Relaxed structures: In3P2Sb

In In3P2Sb, one Sb atom in 4 was replaced by Ge or Sn. All runs used one cell of 24 atoms, in which the atoms and the lattice relaxed.

In3P2Sb (P21), relaxed in PBEsol (our DFT code):
{"group": "P2_1", "cell": {"a": 4.285, "b": 7.057, "c": 11.4, "beta": 100.81}, "sites": [["In", "2a", 0.1213, 0.0122, 0.2417], ["In", "2a", 0.2238, 0.51, 0.4478], ["In", "2a", 0.4348, 0.979, 0.8699], ["P", "2a", 0.1185, 0.3732, 0.2367], ["P", "2a", 0.2267, 0.8782, 0.4529], ["Sb", "2a", 0.4436, 0.3725, 0.8883]]}

In3P2Sb (P21), relaxed in r2SCAN (our DFT code):
{"group": "P2_1", "cell": {"a": 4.314, "b": 7.087, "c": 11.442, "beta": 100.85}, "sites": [["In", "2a", 0.1207, 0.0119, 0.2409], ["In", "2a", 0.2238, 0.5094, 0.4476], ["In", "2a", 0.435, 0.9795, 0.8702], ["P", "2a", 0.1182, 0.3732, 0.2363], ["P", "2a", 0.2265, 0.8784, 0.4528], ["Sb", "2a", 0.4435, 0.3726, 0.8878]]}

In3P2Sb (P21), relaxed in HSE06 (our DFT code):
{"group": "P2_1", "cell": {"a": 4.317, "b": 7.047, "c": 11.404, "beta": 100.91}, "sites": [["In", "2a", 0.1201, 0.0108, 0.2396], ["In", "2a", 0.2239, 0.5085, 0.4476], ["In", "2a", 0.4347, 0.9794, 0.8702], ["P", "2a", 0.1181, 0.3739, 0.2355], ["P", "2a", 0.2265, 0.879, 0.4528], ["Sb", "2a", 0.4433, 0.3735, 0.8875]]}

In3P2Sb (P21), relaxed in LDA (CP2K):
{"group": "P2_1", "cell": {"a": 4.255, "b": 7.013, "c": 11.308, "beta": 100.82}, "sites": [["In", "2a", 0.1211, 0.012, 0.2414], ["In", "2a", 0.2238, 0.5099, 0.4476], ["In", "2a", 0.4352, 0.9797, 0.8705], ["P", "2a", 0.1182, 0.3731, 0.2362], ["P", "2a", 0.2267, 0.8779, 0.453], ["Sb", "2a", 0.4434, 0.3724, 0.8879]]}

Ge substituting for Sb in In3P2Sb (P21), 1 in 4, relaxed in PBEsol (our DFT code):
24
Lattice="-4.163 -0.0047 7.0623 -4.163 0.0025 -7.0624 -2.0845 -11.2747 0.0057" pbc="T T T"
P -4.192 -2.701 -6.173
In -6.239 -6.24 -3.599
In -4.167 -2.732 -3.637
In -4.165 -9.804 -3.422
P -4.164 -5.067 -2.651
P -6.248 -8.587 -2.621
Sb -6.247 -1.186 -2.615
Sb -2.086 -1.209 -2.578
In -6.092 -8.596 -0.078
In -2.235 -8.6 -0.083
In -8.334 -5.075 -0.073
In -4.156 -5.038 -0.054
In -6.251 -1.485 0.155
In -2.078 -1.313 0.218
Sb -8.328 -10.041 0.872
P -6.238 -6.226 0.867
P -2.088 -6.238 0.872
P -4.138 -2.678 0.9
Ge -4.162 -10.072 0.959
In -4.165 -2.738 3.435
In -4.164 -9.777 3.545
In -6.253 -6.242 3.458
P -6.245 -8.589 4.437
P -4.166 -5.083 4.401

Ge substituting for Sb in In3P2Sb (P21), 1 in 4, relaxed in r2SCAN (our DFT code):
24
Lattice="-4.1924 -0.0043 7.1013 -4.1922 0.0028 -7.1013 -2.0982 -11.3219 0.0056" pbc="T T T"
P -4.22 -2.702 -6.205
In -4.194 -2.745 -3.657
In -6.283 -6.271 -3.616
In -4.194 -9.851 -3.433
P -4.193 -5.092 -2.668
P -6.293 -8.631 -2.636
Sb -6.29 -1.202 -2.63
Sb -2.098 -1.226 -2.592
In -6.143 -8.631 -0.079
In -2.242 -8.636 -0.084
In -8.393 -5.09 -0.07
In -4.184 -5.054 -0.053
In -6.294 -1.485 0.154
In -2.093 -1.306 0.22
Sb -8.386 -10.078 0.887
P -2.103 -6.259 0.875
P -6.282 -6.246 0.87
P -4.168 -2.682 0.905
Ge -4.192 -10.099 0.956
In -6.296 -6.272 3.479
In -4.193 -2.752 3.453
In -4.194 -9.826 3.554
P -4.195 -5.108 4.425
P -6.287 -8.633 4.461

Ge substituting for Sb in In3P2Sb (P21), 1 in 4, relaxed in LDA (CP2K):
24
Lattice="-4.1352 -0.0048 7.0167 -4.1349 0.0027 -7.0166 -2.0704 -11.1779 0.0059" pbc="T T T"
P -4.163 -2.67 -6.131
In -6.197 -6.19 -3.575
In -4.137 -2.702 -3.61
In -4.137 -9.728 -3.404
P -6.206 -8.521 -2.602
P -4.136 -5.024 -2.632
Sb -6.208 -1.183 -2.6
Sb -2.067 -1.204 -2.56
In -6.048 -8.526 -0.075
In -2.224 -8.53 -0.08
In -8.278 -5.028 -0.071
In -4.128 -4.991 -0.053
In -6.21 -1.46 0.148
In -2.063 -1.292 0.212
Sb -8.272 -9.946 0.867
P -6.196 -6.172 0.863
P -2.074 -6.183 0.868
P -4.11 -2.647 0.892
Ge -4.134 -9.983 0.956
In -6.212 -6.191 3.437
In -4.137 -2.714 3.412
In -4.137 -9.704 3.519
P -6.203 -8.523 4.41
P -4.138 -5.042 4.374

Sn substituting for Sb in In3P2Sb (P21), 1 in 4, relaxed in PBEsol (our DFT code):
24
Lattice="-4.1781 -0.0024 7.1 -4.1779 0.0003 -7.1 -2.0919 -11.3632 0.002" pbc="T T T"
P -4.185 -2.749 -6.201
In -4.196 -2.758 -3.659
In -6.264 -6.275 -3.629
In -4.179 -9.869 -3.426
P -4.181 -5.104 -2.672
P -6.263 -8.624 -2.638
Sb -6.27 -1.206 -2.601
Sb -2.091 -1.231 -2.639
In -6.175 -8.61 -0.1
In -2.183 -8.593 -0.098
In -8.349 -5.103 -0.082
In -4.187 -5.098 -0.067
In -6.271 -1.495 0.17
In -2.088 -1.477 0.151
Sb -8.36 -10.116 0.887
P -6.273 -6.262 0.875
P -2.084 -6.242 0.872
P -4.173 -2.744 0.9
Sn -4.173 -10.21 0.963
In -4.165 -2.76 3.442
In -6.273 -6.274 3.472
In -4.18 -9.846 3.674
P -4.179 -5.112 4.419
P -6.274 -8.623 4.464

Sn substituting for Sb in In3P2Sb (P21), 1 in 4, relaxed in r2SCAN (our DFT code):
24
Lattice="-4.209 -0.0024 7.1408 -4.2089 0.0009 -7.1409 -2.1065 -11.4091 0.0025" pbc="T T T"
P -4.216 -2.749 -6.235
In -4.224 -2.771 -3.68
In -6.311 -6.305 -3.649
In -4.209 -9.916 -3.437
P -6.312 -8.668 -2.654
P -4.211 -5.13 -2.69
Sb -6.316 -1.225 -2.618
Sb -2.106 -1.248 -2.649
In -6.232 -8.641 -0.103
In -2.187 -8.63 -0.1
In -8.412 -5.115 -0.08
In -4.216 -5.114 -0.066
In -6.316 -1.496 0.167
In -2.104 -1.466 0.158
Sb -8.42 -10.151 0.903
P -6.32 -6.28 0.877
P -2.099 -6.265 0.875
P -4.204 -2.747 0.906
Sn -4.207 -10.228 0.96
In -6.318 -6.305 3.494
In -4.198 -2.774 3.461
In -4.211 -9.896 3.685
P -4.209 -5.137 4.443
P -6.317 -8.667 4.489

Sn substituting for Sb in In3P2Sb (P21), 1 in 4, relaxed in HSE06 (our DFT code):
24
Lattice="-4.2336 -0.0059 7.0989 -4.2349 0.003 -7.0998 -2.121 -11.3526 0.0068" pbc="T T T"
P -4.246 -2.712 -6.198
In -6.348 -6.271 -3.616
In -4.257 -2.726 -3.638
In -4.233 -9.899 -3.396
P -4.237 -5.109 -2.681
Sb -2.126 -1.271 -2.653
P -6.348 -8.644 -2.645
Sb -6.362 -1.249 -2.614
In -6.275 -8.582 -0.103
In -2.191 -8.572 -0.101
In -8.463 -5.076 -0.079
In -4.241 -5.074 -0.065
In -2.121 -1.473 0.139
In -6.358 -1.504 0.158
Sb -8.468 -10.102 0.903
P -6.357 -6.23 0.87
P -2.111 -6.216 0.868
P -4.232 -2.714 0.902
Sn -4.228 -10.182 0.965
In -6.355 -6.273 3.484
In -4.229 -2.732 3.462
In -4.234 -9.885 3.694
P -4.234 -5.12 4.41
P -6.355 -8.645 4.456

Sn substituting for Sb in In3P2Sb (P21), 1 in 4, relaxed in LDA (CP2K):
24
Lattice="-4.1503 -0.0027 7.0536 -4.1502 0.0007 -7.0537 -2.0779 -11.2588 0.0026" pbc="T T T"
P -4.159 -2.713 -6.16
In -6.223 -6.222 -3.606
In -4.166 -2.729 -3.634
In -4.151 -9.79 -3.407
P -4.154 -5.06 -2.653
P -6.223 -8.556 -2.62
Sb -6.228 -1.202 -2.585
Sb -2.077 -1.226 -2.616
In -6.132 -8.536 -0.098
In -2.17 -8.522 -0.096
In -8.294 -5.052 -0.082
In -4.159 -5.047 -0.066
In -6.229 -1.471 0.165
In -2.073 -1.441 0.151
Sb -8.304 -10.016 0.883
P -6.231 -6.203 0.87
P -2.071 -6.185 0.867
P -4.143 -2.708 0.894
Sn -4.147 -10.102 0.959
In -6.231 -6.222 3.45
In -4.139 -2.732 3.42
In -4.153 -9.769 3.641
P -6.231 -8.555 4.435
P -4.151 -5.068 4.391
